Crystal record: HfTaCrN3 (Imm2)

This crystal was modelled from HfTaNbN3 (Imm2; itself made from NbN by substitution) by replacing Nb by Cr.

Method
VASP relaxed the cell in PBEsol, with PBE PAW potentials (N, Cr_pv, Hf_pv, Ta_pv), a 520 eV cutoff, Gaussian smearing of 0.1 eV. A copy was also relaxed with the machine-learned potential SevenNet-0.

Computing times, on virtual CPUs of a shared server
Method | k-points | One run
PBEsol (VASP) | 12×12×12 | 2.5 min on 8 CPUs
SevenNet-0 | n/a | under 1 s on 1 CPU
One run is the wall time to compute the 6-atom cell from scratch, at fixed geometry with those k-points, plus any analysis of its bands, orbitals and charges, which differs between methods.

The density of states is a broadened average over interpolated bands, and can be 20% or more from the value at the Fermi level itself. Bulk HfTaCrN3 was computed with parallel spins. At its relaxed geometry under PBEsol, one antiparallel start ends about 105 meV per magnetic atom higher, and no other order was tried.

Structure
data_HfTaCrN3
_symmetry_space_group_name_H-M 'Imm2'
_symmetry_Int_Tables_number 44
_cell_length_a 3.063
_cell_length_b 4.359
_cell_length_c 9.17
_cell_angle_alpha 90
_cell_angle_beta 90
_cell_angle_gamma 90
loop_
_atom_site_label
_atom_site_fract_x
_atom_site_fract_y
_atom_site_fract_z
N1 0 0 0.9946
N2 0 0 0.6747
N3 0 0 0.3335
Cr1 0 0.5 0.3273
Hf1 0.5 0 0.4972
Ta1 0.5 0 0.1728

Properties
Property | Method and value
Formation energy (eV/atom) | PBEsol gives −1.212, SevenNet-0 gives −1.060
Spin moment per atom (μB) | PBEsol gives 0.31
Volume per atom (Å³) | PBEsol gives 10.20, SevenNet-0 gives 10.64
Bulk modulus (GPa) | SevenNet-0 gives 272
Density of states at E_F (states/eV per atom) | PBEsol gives 0.40

It has no band gap in PBEsol, and the states at the Fermi level are mainly Cr d and Ta d.

Stability
At 0 K, SevenNet-0 finds it unstable, with imaginary vibration in a supercell of 48 atoms (down to 45i cm⁻¹).